Relaxed structures: Ti4AuC2Sb

In Ti4AuC2Sb, every Au atom was replaced by Cu, Zn or Ag. Each began in the structure of Ti4AuC2Sb, and the atoms and the lattice relaxed within its symmetry.

Ti4AuC2Sb (P-6m2), relaxed in vdW-DF-cx (VASP):
{"group": "P-6m2", "cell": {"a": 3.128, "c": 13.341}, "sites": [["Au", "1e", "2/3", "1/3", 0], ["C", "2h", "1/3", "2/3", 0.2479], ["Sb", "1b", 0, 0, 0.5], ["Ti", "2g", 0, 0, 0.1634], ["Ti", "2i", "2/3", "1/3", 0.3326]]}

Ti4AuC2Sb (P-6m2), relaxed in vdW-DF2 (VASP):
{"group": "P-6m2", "cell": {"a": 3.246, "c": 13.658}, "sites": [["Au", "1e", "2/3", "1/3", 0], ["C", "2h", "1/3", "2/3", 0.2481], ["Sb", "1b", 0, 0, 0.5], ["Ti", "2g", 0, 0, 0.1657], ["Ti", "2i", "2/3", "1/3", 0.3305]]}

Ti4CuC2Sb (P-6m2), relaxed in PBEsol (our DFT code):
{"group": "P-6m2", "cell": {"a": 3.101, "c": 13.012}, "sites": [["C", "2h", "1/3", "2/3", 0.241], ["Cu", "1e", "2/3", "1/3", 0], ["Sb", "1b", 0, 0, 0.5], ["Ti", "2g", 0, 0, 0.1535], ["Ti", "2i", "2/3", "1/3", 0.3281]]}

Ti4CuC2Sb (P-6m2), relaxed in vdW-DF-cx (VASP):
{"group": "P-6m2", "cell": {"a": 3.115, "c": 13.015}, "sites": [["C", "2h", "1/3", "2/3", 0.2406], ["Cu", "1e", "2/3", "1/3", 0], ["Sb", "1b", 0, 0, 0.5], ["Ti", "2g", 0, 0, 0.1528], ["Ti", "2i", "2/3", "1/3", 0.3281]]}

Ti4CuC2Sb (P-6m2), relaxed in vdW-DF2 (VASP):
{"group": "P-6m2", "cell": {"a": 3.259, "c": 13.035}, "sites": [["C", "2h", "1/3", "2/3", 0.2374], ["Cu", "1e", "2/3", "1/3", 0], ["Sb", "1b", 0, 0, 0.5], ["Ti", "2g", 0, 0, 0.1526], ["Ti", "2i", "2/3", "1/3", 0.3233]]}

Ti4ZnC2Sb (P-6m2), relaxed in PBEsol (our DFT code):
{"group": "P-6m2", "cell": {"a": 3.114, "c": 13.309}, "sites": [["C", "2h", "1/3", "2/3", 0.2473], ["Sb", "1b", 0, 0, 0.5], ["Ti", "2g", 0, 0, 0.1642], ["Ti", "2i", "2/3", "1/3", 0.3317], ["Zn", "1e", "2/3", "1/3", 0]]}

Ti4ZnC2Sb (P-6m2), relaxed in vdW-DF-cx (VASP):
{"group": "P-6m2", "cell": {"a": 3.126, "c": 13.325}, "sites": [["C", "2h", "1/3", "2/3", 0.247], ["Sb", "1b", 0, 0, 0.5], ["Ti", "2g", 0, 0, 0.1636], ["Ti", "2i", "2/3", "1/3", 0.3317], ["Zn", "1e", "2/3", "1/3", 0]]}

Ti4ZnC2Sb (P-6m2), relaxed in vdW-DF2 (VASP):
{"group": "P-6m2", "cell": {"a": 3.229, "c": 13.679}, "sites": [["C", "2h", "1/3", "2/3", 0.247], ["Sb", "1b", 0, 0, 0.5], ["Ti", "2g", 0, 0, 0.1651], ["Ti", "2i", "2/3", "1/3", 0.3293], ["Zn", "1e", "2/3", "1/3", 0]]}

Ti4AgC2Sb (P-6m2), relaxed in PBEsol (our DFT code):
{"group": "P-6m2", "cell": {"a": 3.108, "c": 13.54}, "sites": [["Ag", "1e", "2/3", "1/3", 0], ["C", "2h", "1/3", "2/3", 0.2514], ["Sb", "1b", 0, 0, 0.5], ["Ti", "2g", 0, 0, 0.1696], ["Ti", "2i", "2/3", "1/3", 0.3346]]}

Ti4AgC2Sb (P-6m2), relaxed in vdW-DF-cx (VASP):
{"group": "P-6m2", "cell": {"a": 3.119, "c": 13.549}, "sites": [["Ag", "1e", "2/3", "1/3", 0], ["C", "2h", "1/3", "2/3", 0.2509], ["Sb", "1b", 0, 0, 0.5], ["Ti", "2g", 0, 0, 0.1688], ["Ti", "2i", "2/3", "1/3", 0.3345]]}

Ti4AgC2Sb (P-6m2), relaxed in vdW-DF2 (VASP):
{"group": "P-6m2", "cell": {"a": 3.229, "c": 13.935}, "sites": [["Ag", "1e", "2/3", "1/3", 0], ["C", "2h", "1/3", "2/3", 0.2516], ["Sb", "1b", 0, 0, 0.5], ["Ti", "2g", 0, 0, 0.1719], ["Ti", "2i", "2/3", "1/3", 0.3328]]}

Ti4ZnC2Sb (P-6m2), held on the lattice of Ti4AuC2Sb, relaxed in r2SCAN (our DFT code):
{"group": "P-6m2", "cell": {"a": 3.147, "c": 13.401}, "sites": [["C", "2h", "1/3", "2/3", 0.2478], ["Sb", "1b", 0, 0, 0.5], ["Ti", "2g", 0, 0, 0.1646], ["Ti", "2i", "2/3", "1/3", 0.3316], ["Zn", "1e", "2/3", "1/3", 0]]}

Ti4ZnC2Sb (P-6m2), held on the lattice of Ti4AuC2Sb, relaxed in PBEsol (our DFT code):
{"group": "P-6m2", "cell": {"a": 3.115, "c": 13.336}, "sites": [["C", "2h", "1/3", "2/3", 0.2474], ["Sb", "1b", 0, 0, 0.5], ["Ti", "2g", 0, 0, 0.1645], ["Ti", "2i", "2/3", "1/3", 0.3317], ["Zn", "1e", "2/3", "1/3", 0]]}

Ti4ZnC2Sb (P-6m2), held on the lattice of Ti4AuC2Sb, relaxed in vdW-DF-cx (VASP):
{"group": "P-6m2", "cell": {"a": 3.128, "c": 13.341}, "sites": [["C", "2h", "1/3", "2/3", 0.2471], ["Sb", "1b", 0, 0, 0.5], ["Ti", "2g", 0, 0, 0.1638], ["Ti", "2i", "2/3", "1/3", 0.3317], ["Zn", "1e", "2/3", "1/3", 0]]}

Ti4ZnC2Sb (P-6m2), held on the lattice of Ti4AuC2Sb, relaxed in vdW-DF2 (VASP):
{"group": "P-6m2", "cell": {"a": 3.246, "c": 13.658}, "sites": [["C", "2h", "1/3", "2/3", 0.247], ["Sb", "1b", 0, 0, 0.5], ["Ti", "2g", 0, 0, 0.1654], ["Ti", "2i", "2/3", "1/3", 0.3291], ["Zn", "1e", "2/3", "1/3", 0]]}
